Relaxed structures: Au5Sn

A uniaxial stress strained Au5Sn along [0001]. Positive strain is tensile. The atoms and the rest of the lattice relaxed, so that the only stress is the imposed one.

Au5Sn (R32), +0.8% uniaxial strain along [0001], relaxed in PBEsol:
{"group": "R32", "cell": {"a": 5.053, "c": 14.586}, "sites": [["Au", "6c", 0, 0, 0.3293], ["Au", "9e", 0, 0.672, 0.5], ["Sn", "3a", 0, 0, 0]]}

Au5Sn (R32), +1.6% uniaxial strain along [0001], relaxed in PBEsol:
{"group": "R32", "cell": {"a": 5.04, "c": 14.702}, "sites": [["Au", "6c", 0, 0, 0.3292], ["Au", "9e", 0, 0.6716, 0.5], ["Sn", "3a", 0, 0, 0]]}

Au5Sn (R32), +2.4% uniaxial strain along [0001], relaxed in PBEsol:
{"group": "R32", "cell": {"a": 5.028, "c": 14.818}, "sites": [["Au", "6c", 0, 0, 0.3291], ["Au", "9e", 0, 0.6713, 0.5], ["Sn", "3a", 0, 0, 0]]}

Au5Sn (R32), +2.4% uniaxial strain along [0001], other dimensions held, relaxed in PBEsol:
{"group": "R32", "cell": {"a": 5.067, "c": 14.818}, "sites": [["Au", "6c", 0, 0, 0.3287], ["Au", "9e", 0, 0.6721, 0.5], ["Sn", "3a", 0, 0, 0]]}
